Relaxed structures: InSb

In InSb, one Sb atom in 16 was replaced by P, Sn or Te. All runs used one cell of 32 atoms, in which the atoms and the lattice relaxed.

P substituting for Sb in InSb (F-43m), 1 in 16, relaxed in PBEsol (VASP):
{"group": "I-43m", "cell": {"a": 12.959}, "sites": [["In", "8c", 0.1157, 0.1157, 0.8843], ["In", "24g", 0.125, 0.3735, 0.6265], ["P", "2a", 0, 0, 0], ["Sb", "6b", 0, 0, 0.5], ["Sb", "24g", 0.0004, 0.2471, 0.7529]]}

Sn substituting for Sb in InSb (F-43m), 1 in 16, relaxed in PBEsol (VASP):
{"group": "I-43m", "cell": {"a": 13.039}, "sites": [["In", "8c", 0.1229, 0.1229, 0.8771], ["In", "24g", 0.1247, 0.1247, 0.3742], ["Sb", "6b", 0, 0, 0.5], ["Sb", "24g", 0.0012, 0.25, 0.75], ["Sn", "2a", 0, 0, 0]]}

Te substituting for Sb in InSb (F-43m), 1 in 16, relaxed in PBEsol (VASP):
{"group": "I-43m", "cell": {"a": 13.092}, "sites": [["In", "8c", 0.1294, 0.1294, 0.8706], ["In", "24g", 0.124, 0.3751, 0.6249], ["Sb", "6b", 0, 0, 0.5], ["Sb", "24g", 0.0017, 0.2505, 0.2505], ["Te", "2a", 0, 0, 0]]}
